Relaxed structures: LaFePtSi2

Films of LaFePtSi2 with (100) faces were cut to different thicknesses. Each has the bulk's composition, and bare surfaces. The in-plane lattice was held at the bulk's, and all atoms relaxed.

The (100) surface of LaFePtSi2 (I-4m2), 4.1 Å film, relaxed in PBE (VASP) (doubtful):
10
Lattice="4.0883 0 0 0 10.309 0 0 0 15.0442" pbc="T T F"
Si 2.044 9.162 6.2
La 2.044 4.75 6.64
Fe 0 8.122 6.551
Si 2.044 1.333 6.653
Pt 0 2.405 6.961
Pt 2.044 7.56 8.083
Si 0 6.488 8.391
La 0 9.904 8.404
Fe 2.044 2.968 8.493
Si 0 4.007 8.844

The (100) surface of LaFePtSi2 (I-4m2), 6.1 Å film, relaxed in PBE (VASP) (doubtful):
15
Lattice="4.0883 0 0 0 10.309 0 0 0 17.0883" pbc="T T F"
La 2.044 5.243 6.391
Si 2.044 8.766 6.353
Si 2.044 1.415 6.554
Pt 0 2.555 6.676
Fe 0 7.739 6.688
Fe 2.044 2.778 8.544
Si 0 3.974 8.544
Si 0 6.417 8.544
Pt 2.044 7.651 8.544
La 0 10.217 8.544
Pt 0 2.555 10.413
Fe 0 7.739 10.401
Si 2.044 1.415 10.535
La 2.044 5.243 10.698
Si 2.044 8.766 10.736

The (100) surface of LaFePtSi2 (I-4m2), 8.2 Å film, relaxed in PBE (VASP) (doubtful):
20
Lattice="4.0883 0 0 0 10.309 0 0 0 19.1325" pbc="T T F"
Si 2.044 8.341 6.289
Si 2.044 1.75 6.415
La 2.044 5.266 6.356
Pt 0 2.811 6.649
Fe 0 7.486 6.804
La 0 10.237 8.088
Fe 2.044 2.789 8.553
Pt 2.044 7.622 8.648
Si 0 3.986 8.679
Si 0 6.412 8.836
Si 2.044 1.257 10.297
Pt 0 2.467 10.485
Si 2.044 9.14 10.454
Fe 0 7.944 10.58
La 2.044 5.083 11.045
Fe 2.044 2.332 12.328
Pt 2.044 7.965 12.483
Si 0 6.905 12.717
La 0 0.111 12.776
Si 0 3.187 12.843
